Computed properties of Pb2CaCl6 (I4/mmm)

This crystal was built from Ba2CaCl6 (I4/mmm; itself made from Ba2ZnF6 by substitution) by replacing Ba by Pb.

We optimised the atoms and lattice with plane-wave PBE in our DFT code, keeping the symmetry. We then ran the hybrid HSE06@PBE (GPAW) on the result. For comparison we relaxed it with the machine-learned potential PET-MAD-S 1.6.

Computing times, on virtual CPUs of a shared Intel Xeon (Granite Rapids) server
Method | k-points | One run
PBE (our DFT code) | 5×5×5 | 28 s on 1 CPU
r2SCAN (VASP) | 5×5×5 | not given
HSE06@PBE (GPAW) | 3×3×3 | not given
PET-MAD-S 1.6 | n/a | under 1 s on 1 CPU
One run is the wall time to compute the 9-atom cell from scratch, at fixed geometry with those k-points, plus any analysis of its bands, orbitals and charges, which differs between methods.

A machine-learned potential finds that this structure, once disturbed, distorts and gains at least 128 meV per atom. The HSE06@PBE k-mesh misses a band edge, which was reached by a step of 0.16 eV along the PBE bands. Spin-orbit coupling is left out of the properties listed below, though the crystal holds Pb. In PBE, the conduction edge lies off the points of symmetry and was only roughly located, which at times puts the electron mass 10% or more off.

data_Pb2CaCl6
_symmetry_space_group_name_H-M 'I4/mmm'
_symmetry_Int_Tables_number 139
_cell_length_a 5.569
_cell_length_b 5.569
_cell_length_c 17.758
_cell_angle_alpha 90
_cell_angle_beta 90
_cell_angle_gamma 90
loop_
_atom_site_label
_atom_site_fract_x
_atom_site_fract_y
_atom_site_fract_z
Cl1 0 0 0.3466
Cl2 0 0.5 0
Cl3 0 0.5 0.25
Ca1 0 0 0.5
Pb1 0 0 0.193

Property | Method and value
Band gap (eV) | PBE gives 2.46, HSE06@PBE gives 3.70
Formation energy (eV/atom) | PBE gives −1.457, PET-MAD-S 1.6 gives −1.690
Volume per atom (Å³) | PBE gives 30.59, PET-MAD-S 1.6 gives 29.67
Harmonic-mean electron mass (m_e) | PBE gives 0.765
Harmonic-mean hole mass (m_e) | PBE gives 2.25
Highest TO phonon at Γ (cm⁻¹) | PBE gives 243, PET-MAD-S 1.6 gives 274

In PBE the gap is indirect; the valence edge is mainly Cl p; the conduction edge is mainly Pb p.

At 0 K, PBE finds it unstable, with imaginary vibration at the zone centre (down to 50i cm⁻¹).